Computed properties of VFe2NiPt (P2/c)

VFe2NiPt was modelled from VFe2Pt2 (C2/m) by making a 2 + 2 superlattice of Pt and Ni (010) planes ({001} on the underlying tetragonal axes).

Method
We optimised the atoms and lattice with plane-wave PBEsol in VASP, keeping the symmetry. For comparison we relaxed it with the machine-learned potential MACE-MPA-0.

Computing times, on virtual CPUs of a shared Intel Xeon server
Method | k-points | One run
PBEsol (VASP) | 5×5×4 | 4.8 min on 16 CPUs
MACE-MPA-0 | n/a | under 1 s on 1 CPU
One run is the wall time to compute the 20-atom cell from scratch, at fixed geometry with those k-points, plus any analysis of its bands, orbitals and charges, which differs between methods.

The spins were started parallel, and another order may lie lower.

Properties
Property | Method and value
Formation energy (eV/atom) | MACE-MPA-0 gives −0.191
Volume per atom (Å³) | MACE-MPA-0 gives 12.64
Bulk modulus (GPa) | MACE-MPA-0 gives 183

Stability
At 0 K, MACE-MPA-0 finds no imaginary vibration in a supercell of 80 atoms.

Structure
The crystal is monoclinic, P2/c (No. 13), with a = 5.790 Å, b = 7.170 Å, c = 8.146 Å, β = 134.3°. Its sites are V 2e (0, 0.113, 1/4), 2e (0, 0.638, 1/4); Fe 4g (0.197, 0.114, 0.656), 4g (0.209, 0.363, 0.147); Ni 4g (0.403, 0.117, 0.056); Pt 4g (0.385, 0.634, 0.040).